Relaxed structures: Ni2CuAl3

Films of Ni2CuAl3 with (110) faces were cut to different thicknesses. Each has the bulk's composition, and bare surfaces. The in-plane lattice was held at the bulk's, and all atoms relaxed.

The (110) surface of Ni2CuAl3 (P4/mmm), 4.1 Å film, relaxed in r2SCAN:
12
Lattice="8.6901 0 0 0 4.0869 0 0 0 15.0422" pbc="T T F"
Al 1.515 0 6.468
Al 4.345 0 6.463
Al 7.175 0 6.468
Cu 0 2.043 6.461
Ni 2.91 2.043 6.594
Ni 5.781 2.043 6.594
Ni 2.91 0 8.448
Ni 5.781 0 8.448
Cu 0 0 8.581
Al 1.515 2.043 8.574
Al 4.345 2.043 8.579
Al 7.175 2.043 8.574

The (110) surface of Ni2CuAl3 (P4/mmm), 4.1 Å film, relaxed in PBEsol:
12
Lattice="8.6885 0 0 0 4.0837 0 0 0 15.0422" pbc="T T F"
Al 1.512 0 6.455
Al 4.344 0 6.45
Al 7.177 0 6.455
Cu 0 2.042 6.471
Ni 2.909 2.042 6.604
Ni 5.779 2.042 6.604
Ni 2.909 0 8.438
Ni 5.779 0 8.438
Cu 0 0 8.572
Al 1.512 2.042 8.587
Al 4.344 2.042 8.592
Al 7.177 2.042 8.587

The (110) surface of Ni2CuAl3 (P4/mmm), 6.1 Å film, relaxed in r2SCAN:
18
Lattice="8.6901 0 0 0 4.0869 0 0 0 17.0844" pbc="T T F"
Al 1.535 0 6.434
Al 4.345 0 6.424
Al 7.155 0 6.434
Cu 0 2.043 6.494
Ni 2.928 2.043 6.629
Ni 5.763 2.043 6.629
Cu 0 0 8.542
Ni 2.929 0 8.542
Ni 5.762 0 8.542
Al 1.5 2.043 8.542
Al 4.345 2.043 8.542
Al 7.19 2.043 8.542
Ni 2.928 2.043 10.455
Ni 5.763 2.043 10.455
Cu 0 2.043 10.591
Al 1.535 0 10.651
Al 4.345 0 10.661
Al 7.155 0 10.651

The (110) surface of Ni2CuAl3 (P4/mmm), 6.1 Å film, relaxed in PBEsol:
18
Lattice="8.6885 0 0 0 4.0837 0 0 0 17.0844" pbc="T T F"
Al 1.532 0 6.426
Al 4.344 0 6.423
Al 7.156 0 6.426
Cu 0 2.042 6.497
Ni 2.927 2.042 6.629
Ni 5.762 2.042 6.629
Cu 0 0 8.542
Ni 2.923 0 8.542
Ni 5.766 0 8.542
Al 1.499 2.042 8.542
Al 4.344 2.042 8.542
Al 7.19 2.042 8.542
Ni 2.927 2.042 10.456
Ni 5.762 2.042 10.456
Cu 0 2.042 10.588
Al 1.532 0 10.659
Al 4.344 0 10.662
Al 7.156 0 10.659

The (110) surface of Ni2CuAl3 (P4/mmm), 8.2 Å film, relaxed in r2SCAN:
24
Lattice="8.6901 0 0 0 4.0869 0 0 0 19.1266" pbc="T T F"
Al 1.52 0 6.422
Al 4.345 0 6.445
Al 7.17 0 6.422
Cu 0 2.043 6.48
Ni 2.925 2.043 6.613
Ni 5.765 2.043 6.613
Al 1.507 2.043 8.518
Al 4.345 2.043 8.54
Al 7.183 2.043 8.518
Cu 0 0 8.56
Ni 2.915 0 8.568
Ni 5.775 0 8.568
Al 1.507 0 10.609
Al 4.345 0 10.587
Al 7.183 0 10.609
Cu 0 2.043 10.567
Ni 2.915 2.043 10.558
Ni 5.775 2.043 10.558
Ni 2.925 0 12.513
Ni 5.765 0 12.513
Cu 0 0 12.647
Al 1.52 2.043 12.705
Al 4.345 2.043 12.682
Al 7.17 2.043 12.705

The (110) surface of Ni2CuAl3 (P4/mmm), 8.2 Å film, relaxed in PBEsol:
24
Lattice="8.6885 0 0 0 4.0837 0 0 0 19.1266" pbc="T T F"
Al 1.52 0 6.41
Al 4.344 0 6.439
Al 7.168 0 6.41
Cu 0 2.042 6.489
Ni 2.925 2.042 6.617
Ni 5.764 2.042 6.617
Al 1.506 2.042 8.523
Al 4.344 2.042 8.546
Al 7.183 2.042 8.523
Cu 0 0 8.55
Ni 2.911 0 8.563
Ni 5.778 0 8.563
Al 1.506 0 10.604
Al 4.344 0 10.581
Al 7.183 0 10.604
Cu 0 2.042 10.576
Ni 2.911 2.042 10.564
Ni 5.778 2.042 10.564
Ni 2.925 0 12.509
Ni 5.764 0 12.509
Cu 0 0 12.638
Al 1.52 2.042 12.716
Al 4.344 2.042 12.687
Al 7.168 2.042 12.716
